Sr2GdTaO6 (P21/c)

The starting structure is Materials Project mp-1209102.

VASP relaxed the atoms and the lattice in PBE+U, with PBE PAW potentials (O, Sr_sv, Gd, Ta_pv), a 520 eV cutoff, Gaussian smearing of 0.05 eV, U = 6 eV on Gd f and 5×4×3 k-points along the computed cell's own vectors. The spins are collinear and spin–orbit coupling is left out, so no moment has an orbital part. An atom's moment is the part within a sphere round it, so the atoms' moments needn't add up to the cell's. In a test, a search of spin orders like the one below ended with antiparallel spins for three in four known antiferromagnets, and with parallel ones for seven in eight ferromagnets.

Computing times, on virtual CPUs of a shared Intel Xeon server
Method | k-points | Work | Runs | Total CPU time
PBE+U (VASP) | 5×4×3 | 1 cell of 20 atoms, relaxed | 3 | 4.8 h
A total includes any relaxation, mostly from another method's geometry, and further runs for band edges, spin states, other properties or references, whose cells and meshes can differ.

The PBE+U formation energy is against the pure elements, each relaxed by the same method. It includes the fitted corrections of Wang et al. (2021) that the Materials Project uses: −0.687 eV for each O. In a test on known compounds, such values lay typically 0.05 eV per atom from measured enthalpies, and over 0.18 in one case of ten. It doesn't show whether the crystal is stable against other compounds.

The crystal is monoclinic (P21/c). Its 20-atom cell in JSON:
{"lattice_angstrom": [[5.8755, 0.0, 0.0066], [0.0, 5.9876, 0.0], [-5.8478, 0.0, 8.3587]], "species": ["O", "O", "O", "O", "O", "O", "O", "O", "O", "O", "O", "O", "Sr", "Sr", "Sr", "Sr", "Gd", "Gd", "Ta", "Ta"], "fractional": [[0.6809, 0.9711, 0.768], [0.3191, 0.0289, 0.232], [0.3191, 0.4711, 0.732], [0.6809, 0.5289, 0.268], [0.1406, 0.2737, 0.9507], [0.8594, 0.7263, 0.0493], [0.8594, 0.7737, 0.5493], [0.1406, 0.2263, 0.4507], [0.23, 0.8068, 0.9563], [0.77, 0.1932, 0.0437], [0.77, 0.3068, 0.5437], [0.23, 0.6932, 0.4563], [0.7592, 0.54, 0.7492], [0.2408, 0.46, 0.2508], [0.2408, 0.04, 0.7508], [0.7592, 0.96, 0.2492], [0.5, 0.0, 0.5], [0.5, 0.5, 0.0], [0.0, 0.0, 0.0], [0.0, 0.5, 0.5]]}

Spin moments in μB, in the same order of atoms:
PBE+U: −0.01 −0.01 −0.01 −0.01 −0.01 −0.01 −0.01 −0.01 −0.01 −0.01 −0.01 −0.01 0.00 0.00 0.00 0.00 6.84 6.84 0.00 0.00

Net spin moment of the 20-atom cell: PBE+U gives 14.00 μB
Formation energy: PBE+U gives −3.563 eV/atom
Volume: PBE+U gives 14.71 Å³ per atom

In PBE+U the state given has parallel spins, and a gap at the computed k-points. Its spins started with sizes of 7 μB on Gd. The crystal was first relaxed from a start with parallel spins, and one other pattern of signs was then tried at that geometry. The first state is the one given. The other had antiparallel spins that cancel, and lay within 1 meV per atom of Gd of it, above or below. So small a difference leaves the true order open. The relaxation kept the symmetry of the atoms and their starting spins. Any distortions of under 0.02 Å were then averaged out.